Relaxed structures: Ti2Ag5

Hydrostatic pressure was applied to Ti2Ag5. The atoms and the lattice relaxed at each pressure.

Ti2Ag5 (R-3m), at 3 GPa, relaxed in r2SCAN (VASP):
{"group": "R-3m", "cell": {"a": 2.897, "c": 48.739}, "sites": [["Ag", "3a", 0, 0, 0], ["Ag", "6c", 0, 0, 0.2853], ["Ag", "6c", 0, 0, 0.4299], ["Ti", "6c", 0, 0, 0.1444]]}

Ti2Ag5 (R-3m), at 3 GPa, relaxed in PBEsol (VASP):
{"group": "R-3m", "cell": {"a": 2.857, "c": 48.295}, "sites": [["Ag", "3a", 0, 0, 0], ["Ag", "6c", 0, 0, 0.2853], ["Ag", "6c", 0, 0, 0.4297], ["Ti", "6c", 0, 0, 0.1443]]}

Ti2Ag5 (R-3m), at 6 GPa, relaxed in r2SCAN (VASP):
{"group": "R-3m", "cell": {"a": 2.873, "c": 48.407}, "sites": [["Ag", "3a", 0, 0, 0], ["Ag", "6c", 0, 0, 0.2853], ["Ag", "6c", 0, 0, 0.4298], ["Ti", "6c", 0, 0, 0.1443]]}

Ti2Ag5 (R-3m), at 6 GPa, relaxed in PBEsol (VASP):
{"group": "R-3m", "cell": {"a": 2.836, "c": 47.979}, "sites": [["Ag", "3a", 0, 0, 0], ["Ag", "6c", 0, 0, 0.2854], ["Ag", "6c", 0, 0, 0.4297], ["Ti", "6c", 0, 0, 0.1443]]}

Ti2Ag5 (R-3m), at 12 GPa, relaxed in r2SCAN (VASP):
{"group": "R-3m", "cell": {"a": 2.833, "c": 47.83}, "sites": [["Ag", "3a", 0, 0, 0], ["Ag", "6c", 0, 0, 0.2853], ["Ag", "6c", 0, 0, 0.4297], ["Ti", "6c", 0, 0, 0.1442]]}

Ti2Ag5 (R-3m), at 12 GPa, relaxed in PBEsol (VASP):
{"group": "R-3m", "cell": {"a": 2.799, "c": 47.436}, "sites": [["Ag", "3a", 0, 0, 0], ["Ag", "6c", 0, 0, 0.2854], ["Ag", "6c", 0, 0, 0.4296], ["Ti", "6c", 0, 0, 0.1442]]}
